Crystal record: Zn3Cd3SeSTe4 (Cm)

Zn3Cd3SeSTe4 was derived from Mg3Cd3S2Te4 (Cm; itself made from CdTe by substitution) by making a 1 + 1 superlattice of S and Se (001) planes ({101} on the underlying tetragonal axes), then replacing Mg by Zn.

The geometry is from r2SCAN (VASP, 450 eV cutoff) under symmetry constraints. Single-point runs followed with the hybrid HSE06 (VASP). Values from PBEsol (VASP) follow a separate relaxation.

Computing times, on virtual CPUs of a shared AMD EPYC server
Method | k-points | One run
r2SCAN (VASP) | 6×3×6 | not given
r2SCAN (GPAW) | 6×3×6 | 40 min on 8 CPUs
PBEsol (VASP) | 6×3×6 | not given
HSE06 (VASP) | 3×2×3 | not given
One run is the wall time to compute the 12-atom cell from scratch, at fixed geometry with those k-points, plus any analysis of its bands, orbitals and charges, which differs between methods.

Spin-orbit coupling is left out of the properties listed below, though the crystal holds Te. The formation energy's elemental references include the S8 molecule.

data_Zn3Cd3SeSTe4
_symmetry_space_group_name_H-M 'Cm'
_symmetry_Int_Tables_number 8
_cell_length_a 18.96
_cell_length_b 4.355
_cell_length_c 8.661
_cell_angle_alpha 90
_cell_angle_beta 103.2
_cell_angle_gamma 90
loop_
_atom_site_label
_atom_site_fract_x
_atom_site_fract_y
_atom_site_fract_z
Zn1 0.3211 0 0.1593
Zn2 0.6804 0 0.3445
Zn3 0.6781 0 0.8354
Se1 0.7503 0 0.1241
S1 0.7405 0 0.6217
Cd1 0.0023 0 0.0039
Cd2 0.0019 0 0.4982
Cd3 0.3152 0 0.6581
Te1 0.0971 0 0.7986
Te2 0.1 0 0.3
Te3 0.4063 0 0.4449
Te4 0.407 0 0.9612

Method | Band gap (eV) | Formation energy (eV/atom) | Volume per atom (Å³) | Harmonic-mean electron mass (m_e)
r2SCAN | 1.18 | −0.614 | 29.01 | 0.107
HSE06 | 1.60 | n/a | n/a | n/a
PBEsol | 0.66 | −0.441 | 28.32 | 0.070

In r2SCAN the gap is direct; the valence edge is mainly Te p; the conduction edge is mainly Zn s, Cd s and Te s.

At 0 K, the machine-learned potential MACE-MPA-0 finds no imaginary vibration in a supercell of 24 atoms.